Relaxed structures: GeSi2

One point defect at a time was put into GeSi2: Si vacancy (next to 4 Si); Si vacancy (next to 4 Ge); Ge vacancy. The perfect cell has 30 atoms. Its lattice was held, and the atoms relaxed.

A neutral Si vacancy (next to 4 Si) in GeSi2 (I-4m2), 30-atom cell, relaxed in PBEsol (GPAW):
{"group": "I-4", "cell": {"a": 8.728, "c": 16.532}, "sites": [["Ge", "4f", 0, 0.5, 0.5833], ["Ge", "8g", 0.0906, 0.7941, 0.0892], ["Ge", "8g", 0.0978, 0.7913, 0.412], ["Si", "2a", 0, 0, 0], ["Si", "4e", 0, 0, 0.3312], ["Si", "8g", 0.0875, 0.3296, 0.1872], ["Si", "8g", 0.097, 0.2975, 0.8316], ["Si", "8g", 0.1048, 0.2992, 0.5001], ["Si", "8g", 0.1071, 0.801, 0.7502]]}

A neutral Si vacancy (next to 4 Ge) in GeSi2 (I-4m2), 30-atom cell, relaxed in PBEsol (GPAW):
{"group": "I-4", "cell": {"a": 8.728, "c": 16.532}, "sites": [["Ge", "4e", 0, 0, 0.167], ["Ge", "8g", 0.0817, 0.3388, 0.3297], ["Ge", "8g", 0.0932, 0.294, 0.666], ["Si", "2b", 0, 0, 0.5], ["Si", "4f", 0, 0.5, 0.5814], ["Si", "8g", 0.096, 0.797, 0.4182], ["Si", "8g", 0.0963, 0.7962, 0.0826], ["Si", "8g", 0.1037, 0.2975, 0.9984], ["Si", "8g", 0.1197, 0.8053, 0.7482]]}

A neutral Ge vacancy in GeSi2 (I-4m2), 30-atom cell, relaxed in PBEsol (GPAW):
29
Lattice="-7.8068 3.9034 0 -3.9034 -7.8068 0 -1.9517 5.8551 8.2658" pbc="T T T"
Si -9.871 -1.981 0.008
Si -5.855 -1.952 0.035
Si -1.839 -1.923 0.008
Si -6.401 -5.847 0.064
Si -5.309 1.943 0.064
Ge -4.159 -5.808 1.35
Ge -7.551 1.905 1.35
Ge -7.863 -2.168 1.436
Ge -3.848 -1.735 1.436
Si -3.889 0.464 2.739
Si -3.918 3.439 2.739
Si -3.938 -3.815 2.787
Si -7.773 -0.089 2.787
Si -7.807 3.903 2.757
Si -5.908 -3.917 4.122
Si -9.759 0 4.109
Si -5.802 0.013 4.122
Si -5.848 3.835 4.098
Si -9.766 3.972 4.098
Si -9.789 2.003 5.418
Si -5.825 5.804 5.418
Si -5.855 -1.952 5.475
Si -5.907 1.923 5.516
Si -9.706 5.884 5.516
Ge -11.693 1.896 6.889
Ge -7.882 1.935 6.907
Ge -3.903 1.952 6.887
Ge -7.732 5.872 6.907
Ge -3.921 5.911 6.889
